Mg4Ir4Ga2SiGe (I4mm)

This crystal was built from Ca2Ir2GaSi (P4mm) by replacing 50% of the Si by Ge in an ordered pattern, then replacing Ca by Mg.

How was it computed?
Our DFT code relaxed the cell in r2SCAN, with our DFT code's soft PAW datasets, plane waves to 500 eV, Gaussian smearing of 0.1 eV. A copy was also relaxed with the hybrid HSE06 (our DFT code), PBEsol (our DFT code) and the machine-learned potential PET-OMat-S.

Computing times, on virtual CPUs of a shared Intel Xeon server
Method | k-points | One run
r2SCAN (our DFT code) | 5×5×5 | 3.5 min on 1 CPU
r2SCAN (GPAW) | 5×5×5 | not given
PBEsol (our DFT code) | 5×5×5 | 1.7 min on 1 CPU
r2SCAN+SOC (our DFT code) | 5×5×5 | 3.6 min on 2 CPUs
HISS+SOC (our DFT code) | 5×5×5 | 11 min on 16 CPUs
HSE06 (our DFT code) | 5×5×5 | 6 min on 8 CPUs
PET-OMat-S | n/a | under 1 s on 1 CPU
One run is the wall time to compute the 12-atom cell from scratch, at fixed geometry with those k-points, plus any analysis of its bands, orbitals and charges, which differs between methods.

HSE06 tends to make a metal's bands too wide and its moments too large, so a GGA is often nearer to measurement. The density of states is a broadened average over interpolated bands, and can be 20% or more from the value at the Fermi level itself.

What does the calculation predict?
Method | Formation energy (eV/atom) | Volume per atom (Å³) | Bulk modulus (GPa) | Density of states within 0.4 eV of E_F (states/eV per atom)
r2SCAN | −0.540 | 17.12 | n/a | 0.25
HSE06 | −0.600 | 17.11 | n/a | 0.23
PBEsol | −0.481 | 16.96 | n/a | 0.28
PET-OMat-S | −0.476 | 17.52 | 108 | n/a

It has no band gap in r2SCAN. It has none in HISS+SOC or HSE06 either.

What is known of its stability?
At 0 K, PET-OMat-S finds no imaginary vibration in a supercell of 48 atoms.

Where are the atoms?
The crystal is tetragonal (I4mm). Its primitive cell in extended XYZ format, in Å:
12
Lattice="-4.1161 4.1161 0 -4.1161 -4.1161 0 4.1161 0 6.0626" pbc="T T T"
Ge -2.058 -2.058 5.557
Si -2.058 2.058 5.364
Mg -4.116 0 5.987
Mg 0 0 5.987
Mg -2.058 -2.058 2.14
Mg -2.058 2.058 2.235
Ga 0 0 2.647
Ga -4.116 0 2.647
Ir 2.058 0.002 4.139
Ir -2.058 -0.002 4.139
Ir 0.002 2.058 4.139
Ir -0.002 -2.058 4.139